AuSbTe (C2/c)

The starting structure is a calculated one from the Open Quantum Materials Database.

HSE06: hybrid DFT (our DFT code), gave the structure
r2SCAN: meta-GGA DFT (our DFT code), relaxed for itself
r2SCAN+rVV10+SOC: meta-GGA DFT (our DFT code), at the HSE06 geometry
PET-OMAD-S: machine-learned potential, relaxed for itself

Computing times, on virtual CPUs of a shared AMD EPYC server
Method | k-points | One run
HSE06 (our DFT code) | 6×6×2 | 76 s on 6 CPUs
r2SCAN (our DFT code) | 6×6×2 | 2.1 min on 1 CPU
r2SCAN+rVV10+SOC (our DFT code) | 6×6×2 | 96 s on 4 CPUs
HSE12 (VASP) | 3×3×1 | not given
PET-OMAD-S | n/a | under 1 s on 1 CPU
One run is the wall time to compute the 12-atom cell from scratch, at fixed geometry with those k-points, plus any analysis of its bands, orbitals and charges, which differs between methods.

{"space_group": "C2/c (No. 15)", "abc_angstrom": [11.997, 4.697, 12.497], "angles": [90, 105.14, 90], "sites": [["Sb", "8f", 0.4708, 0.2902, 0.0897], ["Te", "8f", 0.2001, 0.127, 0.3543], ["Au", "8f", 0.1318, 0.2102, 0.1303]]}

At 0 K, PBEsol in our DFT code finds no imaginary vibration at the zone centre.

Property | Method and value
Band gap (eV) | HSE06 gives 0.79, r2SCAN gives 0.46, r2SCAN+rVV10+SOC gives 0.52
Formation energy (eV/atom) | HSE06 gives −0.141, r2SCAN gives −0.134, PET-OMAD-S gives −0.103
Volume per atom (Å³) | HSE06 gives 28.32, r2SCAN gives 28.43, PET-OMAD-S gives 25.73
Bulk modulus (GPa) | PET-OMAD-S gives 38
Harmonic-mean hole mass (m_e) | r2SCAN gives 0.21
Shear modulus (GPa) | PET-OMAD-S gives 22
Debye temperature from elasticity (K) | PET-OMAD-S gives 170
Highest TO phonon at Γ (cm⁻¹) | PET-OMAD-S gives 159

PBEsol in our DFT code disagrees on the band gap, giving 0.00 eV.